Relaxed structures: Cd2Zn4S3Se3

In Cd2Zn4S3Se3, one Se atom in 6 (site 2 of 3) was replaced by As, Te or Bi. All runs used one cell of 24 atoms, in which the atoms and the lattice relaxed.

Cd2Zn4S3Se3 (Pmm2), relaxed in optPBE-vdW (VASP):
{"group": "Pmm2", "cell": {"a": 4.06, "b": 4.075, "c": 17.447}, "sites": [["Cd", "1b", 0, 0.5, 0.1637], ["Cd", "1c", 0.5, 0, 0.9847], ["S", "1a", 0, 0, 0.0743], ["S", "1a", 0, 0, 0.7487], ["S", "1d", 0.5, 0.5, 0.8951], ["Se", "1a", 0, 0, 0.4273], ["Se", "1d", 0.5, 0.5, 0.2625], ["Se", "1d", 0.5, 0.5, 0.5925], ["Zn", "1b", 0, 0.5, 0.5099], ["Zn", "1b", 0, 0.5, 0.8221], ["Zn", "1c", 0.5, 0, 0.3443], ["Zn", "1c", 0.5, 0, 0.6748]]}

Cd2Zn4S3Se3 (Pmm2), relaxed in r2SCAN+D3(BJ) (our DFT code):
{"group": "Pmm2", "cell": {"a": 3.976, "b": 3.991, "c": 17.111}, "sites": [["Cd", "1a", 0, 0, 0.9843], ["Cd", "1d", 0.5, 0.5, 0.1645], ["S", "1b", 0, 0.5, 0.8944], ["S", "1c", 0.5, 0, 0.0746], ["S", "1c", 0.5, 0, 0.748], ["Se", "1b", 0, 0.5, 0.2635], ["Se", "1b", 0, 0.5, 0.5923], ["Se", "1c", 0.5, 0, 0.4277], ["Zn", "1a", 0, 0, 0.3451], ["Zn", "1a", 0, 0, 0.6744], ["Zn", "1d", 0.5, 0.5, 0.5099], ["Zn", "1d", 0.5, 0.5, 0.8213]]}

Cd2Zn4S3Se3 (Pmm2), relaxed in HSE06 (our DFT code):
{"group": "Pmm2", "cell": {"a": 4.021, "b": 4.035, "c": 17.243}, "sites": [["Cd", "1a", 0, 0, 0.9854], ["Cd", "1d", 0.5, 0.5, 0.1638], ["S", "1b", 0, 0.5, 0.8963], ["S", "1c", 0.5, 0, 0.0748], ["S", "1c", 0.5, 0, 0.7488], ["Se", "1b", 0, 0.5, 0.2618], ["Se", "1b", 0, 0.5, 0.5921], ["Se", "1c", 0.5, 0, 0.4268], ["Zn", "1a", 0, 0, 0.3438], ["Zn", "1a", 0, 0, 0.6745], ["Zn", "1d", 0.5, 0.5, 0.5094], ["Zn", "1d", 0.5, 0.5, 0.8226]]}

As substituting for Se (site 2 of 3) in Cd2Zn4S3Se3 (Pmm2), 1 in 6, relaxed in r2SCAN (our DFT code):
24
Lattice="-3.9574 3.9716 0 -3.9574 -3.9716 0 -3.9574 0 17.5129" pbc="T T T"
Cd -7.912 0 0.275
Cd -3.96 0 0.275
S -3.957 -1.986 1.841
S -3.957 1.986 1.841
Zn -5.936 -1.987 3.118
Zn -5.936 1.987 3.118
S -5.936 0 4.394
S -1.979 0 4.399
Zn -7.913 0 5.685
Zn -3.959 0 5.685
Se -3.957 -1.986 7.119
Se -3.957 1.986 7.119
Zn -5.936 -1.936 8.573
Zn -5.936 1.936 8.573
Se -9.893 0 10.031
As -5.936 0 10.03
Zn -7.866 0 11.485
Zn -4.006 0 11.485
Se -7.915 -1.986 12.929
Se -7.915 1.986 12.929
Cd -5.936 -1.982 14.654
Cd -5.936 1.982 14.654
S -9.893 0 16.213
S -5.936 0 16.222

As substituting for Se (site 2 of 3) in Cd2Zn4S3Se3 (Pmm2), 1 in 6, relaxed in PBEsol (our DFT code):
24
Lattice="-3.9302 3.9437 0 -3.9302 -3.9437 0 -3.9302 0 17.3965" pbc="T T T"
Cd -7.856 0 0.268
Cd -3.934 0 0.268
S -3.93 -1.972 1.817
S -3.93 1.972 1.817
Zn -5.895 -1.974 3.086
Zn -5.895 1.974 3.086
S -5.895 0 4.355
S -1.965 0 4.363
Zn -7.858 0 5.639
Zn -3.933 0 5.639
Se -3.93 -1.972 7.07
Se -3.93 1.972 7.07
Zn -5.895 -1.926 8.517
Zn -5.895 1.926 8.517
Se -9.825 0 9.97
As -5.895 0 9.971
Zn -7.816 0 11.419
Zn -3.974 0 11.419
Se -7.86 -1.972 12.856
Se -7.86 1.972 12.856
Cd -5.895 -1.966 14.567
Cd -5.895 1.966 14.567
S -9.825 0 16.106
S -5.895 0 16.118

As substituting for Se (site 2 of 3) in Cd2Zn4S3Se3 (Pmm2), 1 in 6, relaxed in optPBE-vdW (VASP):
24
Lattice="-4.0212 4.0343 0 -4.0212 -4.0343 0 -4.0212 0 17.7797" pbc="T T T"
Cd -8.04 0 0.278
Cd -4.023 0 0.278
S -4.021 -2.017 1.859
S -4.021 2.017 1.859
Zn -6.032 -2.018 3.152
Zn -6.032 2.018 3.152
S -6.032 0 4.449
S -2.011 0 4.453
Zn -8.042 0 5.758
Zn -4.022 0 5.758
Se -4.021 -2.017 7.219
Se -4.021 2.017 7.219
Zn -6.032 -1.965 8.7
Zn -6.032 1.965 8.7
Se -10.053 0 10.189
As -6.032 0 10.191
Zn -7.991 0 11.672
Zn -4.072 0 11.672
Se -8.042 -2.017 13.144
Se -8.042 2.017 13.144
Cd -6.032 -2.014 14.893
Cd -6.032 2.014 14.893
S -10.053 0 16.469
S -6.032 0 16.477

As substituting for Se (site 2 of 3) in Cd2Zn4S3Se3 (Pmm2), 1 in 6, relaxed in r2SCAN+D3(BJ) (our DFT code):
24
Lattice="-3.9347 3.9475 0 -3.9347 -3.9475 0 -3.9347 0 17.4424" pbc="T T T"
Cd -7.866 0 0.275
Cd -3.938 0 0.275
S -3.935 -1.974 1.837
S -3.935 1.974 1.837
Zn -5.902 -1.975 3.108
Zn -5.902 1.975 3.108
S -5.902 0 4.379
S -1.967 0 4.385
Zn -7.868 0 5.663
Zn -3.937 0 5.663
Se -3.935 -1.974 7.092
Se -3.935 1.974 7.092
Zn -5.902 -1.926 8.538
Zn -5.902 1.926 8.538
Se -9.837 0 9.988
As -5.902 0 9.989
Zn -7.823 0 11.434
Zn -3.981 0 11.434
Se -7.869 -1.974 12.873
Se -7.869 1.974 12.873
Cd -5.902 -1.969 14.592
Cd -5.902 1.969 14.592
S -9.837 0 16.146
S -5.902 0 16.157

As substituting for Se (site 2 of 3) in Cd2Zn4S3Se3 (Pmm2), 1 in 6, relaxed in HSE06 (our DFT code):
24
Lattice="-3.9818 3.9935 0 -3.9818 -3.9935 0 -3.9818 0 17.5771" pbc="T T T"
Cd -7.962 0 0.263
Cd -3.984 0 0.263
S -3.982 -1.997 1.818
S -3.982 1.997 1.818
Zn -5.973 -1.997 3.107
Zn -5.973 1.997 3.107
S -5.973 0 4.395
S -1.991 0 4.4
Zn -7.963 0 5.696
Zn -3.983 0 5.696
Se -3.982 -1.997 7.141
Se -3.982 1.997 7.141
Zn -5.973 -1.951 8.598
Zn -5.973 1.951 8.598
Se -9.954 0 10.082
As -5.973 0 10.085
Zn -7.92 0 11.559
Zn -4.025 0 11.559
Se -7.964 -1.997 13.008
Se -7.964 1.997 13.008
Cd -5.973 -1.994 14.724
Cd -5.973 1.994 14.724
S -9.954 0 16.275
S -5.973 0 16.282

Te substituting for Se (site 2 of 3) in Cd2Zn4S3Se3 (Pmm2), 1 in 6, relaxed in r2SCAN (our DFT code):
24
Lattice="-4.0304 4.0447 0 -4.0304 -4.0447 0 -4.0304 0 17.2632" pbc="T T T"
Cd -8.042 0 0.288
Cd -4.049 0 0.288
S -4.03 -2.022 1.818
S -4.03 2.022 1.818
Zn -6.046 -2.034 3.06
Zn -6.046 2.034 3.06
S -6.046 0 4.29
S -2.015 0 4.322
Zn -8.04 0 5.56
Zn -4.051 0 5.56
Se -4.03 -2.022 6.959
Se -4.03 2.022 6.959
Zn -6.046 -2.106 8.369
Zn -6.046 2.106 8.369
Se -10.076 0 9.88
Te -6.046 0 9.885
Zn -8.149 0 11.404
Zn -3.942 0 11.404
Se -8.061 -2.022 12.799
Se -8.061 2.022 12.799
Cd -6.046 -1.995 14.487
Cd -6.046 1.995 14.487
S -10.076 0 15.992
S -6.046 0 16.039

Te substituting for Se (site 2 of 3) in Cd2Zn4S3Se3 (Pmm2), 1 in 6, relaxed in PBEsol (our DFT code):
24
Lattice="-4.0029 4.0174 0 -4.0029 -4.0174 0 -4.0029 0 17.131" pbc="T T T"
Cd -7.986 0 0.28
Cd -4.022 0 0.28
S -4.003 -2.009 1.792
S -4.003 2.009 1.792
Zn -6.004 -2.021 3.027
Zn -6.004 2.021 3.027
S -6.004 0 4.248
S -2.001 0 4.283
Zn -7.985 0 5.511
Zn -4.024 0 5.511
Se -4.003 -2.009 6.906
Se -4.003 2.009 6.906
Zn -6.004 -2.092 8.307
Zn -6.004 2.092 8.307
Se -10.007 0 9.81
Te -6.004 0 9.815
Zn -8.094 0 11.326
Zn -3.915 0 11.326
Se -8.006 -2.009 12.712
Se -8.006 2.009 12.712
Cd -6.004 -1.981 14.386
Cd -6.004 1.981 14.386
S -10.007 0 15.87
S -6.004 0 15.919

Te substituting for Se (site 2 of 3) in Cd2Zn4S3Se3 (Pmm2), 1 in 6, relaxed in optPBE-vdW (VASP):
24
Lattice="-4.0913 4.1062 0 -4.0913 -4.1062 0 -4.0913 0 17.5227" pbc="T T T"
Cd -8.163 0 0.288
Cd -4.111 0 0.288
S -4.091 -2.053 1.835
S -4.091 2.053 1.835
Zn -6.137 -2.066 3.096
Zn -6.137 2.066 3.096
S -6.137 0 4.345
S -2.046 0 4.378
Zn -8.161 0 5.637
Zn -4.113 0 5.637
Se -4.091 -2.053 7.061
Se -4.091 2.053 7.061
Zn -6.137 -2.135 8.497
Zn -6.137 2.135 8.497
Se -10.228 0 10.034
Te -6.137 0 10.038
Zn -8.268 0 11.583
Zn -4.005 0 11.583
Se -8.183 -2.053 13.005
Se -8.183 2.053 13.005
Cd -6.137 -2.025 14.716
Cd -6.137 2.025 14.716
S -10.228 0 16.236
S -6.137 0 16.285

Te substituting for Se (site 2 of 3) in Cd2Zn4S3Se3 (Pmm2), 1 in 6, relaxed in r2SCAN+D3(BJ) (our DFT code):
24
Lattice="-4.008 4.0225 0 -4.008 -4.0225 0 -4.008 0 17.1756" pbc="T T T"
Cd -7.995 0 0.289
Cd -4.029 0 0.289
S -4.008 -2.011 1.812
S -4.008 2.011 1.812
Zn -6.012 -2.024 3.047
Zn -6.012 2.024 3.047
S -6.012 0 4.267
S -2.004 0 4.302
Zn -7.995 0 5.53
Zn -4.029 0 5.53
Se -4.008 -2.011 6.923
Se -4.008 2.011 6.923
Zn -6.012 -2.095 8.324
Zn -6.012 2.095 8.324
Se -10.02 0 9.828
Te -6.012 0 9.833
Zn -8.105 0 11.345
Zn -3.919 0 11.345
Se -8.016 -2.011 12.732
Se -8.016 2.011 12.732
Cd -6.012 -1.982 14.414
Cd -6.012 1.982 14.414
S -10.02 0 15.91
S -6.012 0 15.962

Te substituting for Se (site 2 of 3) in Cd2Zn4S3Se3 (Pmm2), 1 in 6, relaxed in HSE06 (our DFT code):
24
Lattice="-4.0524 4.0657 0 -4.0524 -4.0657 0 -4.0524 0 17.3169" pbc="T T T"
Cd -8.09 0 0.273
Cd -4.068 0 0.273
S -4.052 -2.033 1.794
S -4.052 2.033 1.794
Zn -6.079 -2.044 3.051
Zn -6.079 2.044 3.051
S -6.079 0 4.293
S -2.026 0 4.324
Zn -8.085 0 5.575
Zn -4.073 0 5.575
Se -4.052 -2.033 6.985
Se -4.052 2.033 6.985
Zn -6.079 -2.116 8.404
Zn -6.079 2.116 8.404
Se -10.131 0 9.926
Te -6.079 0 9.929
Zn -8.192 0 11.457
Zn -3.966 0 11.457
Se -8.105 -2.033 12.863
Se -8.105 2.033 12.863
Cd -6.079 -2.009 14.542
Cd -6.079 2.009 14.542
S -10.131 0 16.043
S -6.079 0 16.082

Bi substituting for Se (site 2 of 3) in Cd2Zn4S3Se3 (Pmm2), 1 in 6, relaxed in r2SCAN (our DFT code):
24
Lattice="-3.994 4.0116 0 -3.994 -4.0116 0 -3.994 0 17.6713" pbc="T T T"
Cd -7.96 0 0.306
Cd -4.022 0 0.306
S -3.994 -2.006 1.852
S -3.994 2.006 1.852
Zn -5.991 -2.023 3.112
Zn -5.991 2.023 3.112
S -5.991 0 4.348
S -1.997 0 4.398
Zn -7.959 0 5.643
Zn -4.023 0 5.643
Se -3.994 -2.006 7.064
Se -3.994 2.006 7.064
Zn -5.991 -2.09 8.496
Zn -5.991 2.09 8.496
Se -9.985 0 10.119
Bi -5.991 0 10.122
Zn -8.075 0 11.753
Zn -3.907 0 11.753
Se -7.988 -2.006 13.168
Se -7.988 2.006 13.168
Cd -5.991 -1.966 14.881
Cd -5.991 1.966 14.881
S -9.985 0 16.389
S -5.991 0 16.461

Bi substituting for Se (site 2 of 3) in Cd2Zn4S3Se3 (Pmm2), 1 in 6, relaxed in PBEsol (our DFT code):
24
Lattice="-3.9649 3.982 0 -3.9649 -3.982 0 -3.9649 0 17.5596" pbc="T T T"
Cd -7.899 0 0.299
Cd -3.996 0 0.299
S -3.965 -1.991 1.829
S -3.965 1.991 1.829
Zn -5.947 -2.01 3.081
Zn -5.947 2.01 3.081
S -5.947 0 4.309
S -1.982 0 4.365
Zn -7.899 0 5.599
Zn -3.996 0 5.599
Se -3.965 -1.991 7.018
Se -3.965 1.991 7.018
Zn -5.947 -2.078 8.442
Zn -5.947 2.078 8.442
Se -9.912 0 10.06
Bi -5.947 0 10.067
Zn -8.023 0 11.691
Zn -3.872 0 11.691
Se -7.93 -1.991 13.097
Se -7.93 1.991 13.097
Cd -5.947 -1.948 14.797
Cd -5.947 1.948 14.797
S -9.912 0 16.284
S -5.947 0 16.363

Bi substituting for Se (site 2 of 3) in Cd2Zn4S3Se3 (Pmm2), 1 in 6, relaxed in optPBE-vdW (VASP):
24
Lattice="-4.0586 4.0727 0 -4.0586 -4.0727 0 -4.0586 0 17.9544" pbc="T T T"
Cd -8.087 0 0.309
Cd -4.089 0 0.309
S -4.059 -2.036 1.873
S -4.059 2.036 1.873
Zn -6.088 -2.055 3.148
Zn -6.088 2.055 3.148
S -6.088 0 4.404
S -2.029 0 4.455
Zn -8.087 0 5.718
Zn -4.089 0 5.718
Se -4.059 -2.036 7.167
Se -4.059 2.036 7.167
Zn -6.088 -2.112 8.627
Zn -6.088 2.112 8.627
Se -10.146 0 10.286
Bi -6.088 0 10.296
Zn -8.202 0 11.954
Zn -3.974 0 11.954
Se -8.117 -2.036 13.4
Se -8.117 2.036 13.4
Cd -6.088 -1.995 15.136
Cd -6.088 1.995 15.136
S -10.146 0 16.66
S -6.088 0 16.736

Bi substituting for Se (site 2 of 3) in Cd2Zn4S3Se3 (Pmm2), 1 in 6, relaxed in r2SCAN+D3(BJ) (our DFT code):
24
Lattice="-3.9715 3.9852 0 -3.9715 -3.9852 0 -3.9715 0 17.599" pbc="T T T"
Cd -7.911 0 0.306
Cd -4.003 0 0.306
S -3.971 -1.993 1.848
S -3.971 1.993 1.848
Zn -5.957 -2.011 3.101
Zn -5.957 2.011 3.101
S -5.957 0 4.331
S -1.986 0 4.384
Zn -7.913 0 5.619
Zn -4.001 0 5.619
Se -3.971 -1.993 7.036
Se -3.971 1.993 7.036
Zn -5.957 -2.075 8.459
Zn -5.957 2.075 8.459
Se -9.929 0 10.075
Bi -5.957 0 10.085
Zn -8.035 0 11.701
Zn -3.88 0 11.701
Se -7.943 -1.993 13.111
Se -7.943 1.993 13.111
Cd -5.957 -1.949 14.818
Cd -5.957 1.949 14.818
S -9.929 0 16.318
S -5.957 0 16.399
